Tetragonal KCd4Sb3 from first principles

This crystal was modelled from KMg4Sb3 (P4/mmm) by replacing Mg by Cd.

The geometry is from r2SCAN (our DFT code, 500 eV cutoff) under symmetry constraints. Values from PBEsol (our DFT code), the machine-learned potential MACE-MPA-0 and MS0 (VASP) follow a separate relaxation.

Computing times, on virtual CPUs of a shared AMD EPYC server
Method | k-points | One run
r2SCAN (our DFT code) | 8×8×3 | 67 s on 1 CPU
r2SCAN (VASP) | 8×8×3 | not given
PBEsol (our DFT code) | 8×8×3 | 37 s on 1 CPU
MS0 (VASP) | 8×8×3 | not given
r2SCAN+SOC (our DFT code) | 8×8×3 | 96 s on 2 CPUs
HSE06 (our DFT code) | 8×8×3 | 48 s on 8 CPUs
LC-ωPBE (our DFT code) | 4×4×2 | 60 s on 2 CPUs
MACE-MPA-0 | n/a | under 1 s on 1 CPU
One run is the wall time to compute the 8-atom cell from scratch, at fixed geometry with those k-points, plus any analysis of its bands, orbitals and charges, which differs between methods. Semilocal runs correct the energies, forces and stresses of LC-ωPBE (our DFT code) for a coarse k-mesh, and a single run's time leaves them out.

MS0 is the first meta-GGA “made simple”.

The crystal is tetragonal (P4/mmm). Its primitive cell in extended XYZ format, in Å:
8
Lattice="4.7012 0 0 0 4.7012 0 0 0 11.2876" pbc="T T T"
Cd 0 2.351 3.747
Cd 0 2.351 7.54
Cd 2.351 0 3.747
Cd 2.351 0 7.54
K 0 0 0
Sb 0 0 5.644
Sb 2.351 2.351 2.077
Sb 2.351 2.351 9.21

Property | r2SCAN | PBEsol | MACE-MPA-0 | MS0
Formation energy (eV/atom) | −0.250 | −0.137 | −0.174 | −0.183
Volume per atom (Å³) | 31.18 | 29.68 | 31.87 | 30.58
Bulk modulus (GPa) | n/a | 25 | 21 | n/a
Shear modulus (GPa) | n/a | 5 | 3 | n/a
Debye temperature from elasticity (K) | n/a | 99 | 74 | n/a
Highest TO phonon at Γ (cm⁻¹) | n/a | 146 | 133 | n/a

It has no band gap in r2SCAN. LC-ωPBE typically makes a semiconductor's gap 4.5 eV too wide. The hybrid LC-ωPBE in our DFT code disagrees on the band gap, giving 4.14 eV.

At 0 K, PBEsol finds a vibration that is very soft or unstable.